Relaxed structures: Cs2PbZn2S4

In Cs2PbZn2S4, a fraction x of the Cs atoms was replaced by Rb. Every composition used one cell of 9 atoms with 2 of these sites, and the atoms and the lattice relaxed.

CsRbPbZn2S4 (Cm), relaxed in PBEsol:
{"group": "Cm", "cell": {"a": 15.706, "b": 4.027, "c": 7.933, "beta": 110.37}, "sites": [["Cs", "2a", 0.3694, 0.5, 0.4646], ["Pb", "2a", 0.0012, 0, 0.9988], ["Rb", "2a", 0.125, 0, 0.5391], ["S", "2a", 0.033, 0.5, 0.7589], ["S", "2a", 0.2063, 0, 0.1526], ["S", "2a", 0.2929, 0.5, 0.8476], ["S", "2a", 0.4708, 0, 0.2377], ["Zn", "2a", 0.1731, 0.5, 0.9725], ["Zn", "2a", 0.3283, 0, 0.0282]]}

Rb2PbZn2S4 (C2/m), relaxed in PBEsol:
{"group": "C2/m", "cell": {"a": 15.629, "b": 4.004, "c": 7.816, "beta": 110.82}, "sites": [["Pb", "2a", 0, 0, 0], ["Rb", "4i", 0.1265, 0, 0.5376], ["S", "4i", 0.0305, 0.5, 0.7563], ["S", "4i", 0.2083, 0, 0.159], ["Zn", "4i", 0.1726, 0.5, 0.9736]]}
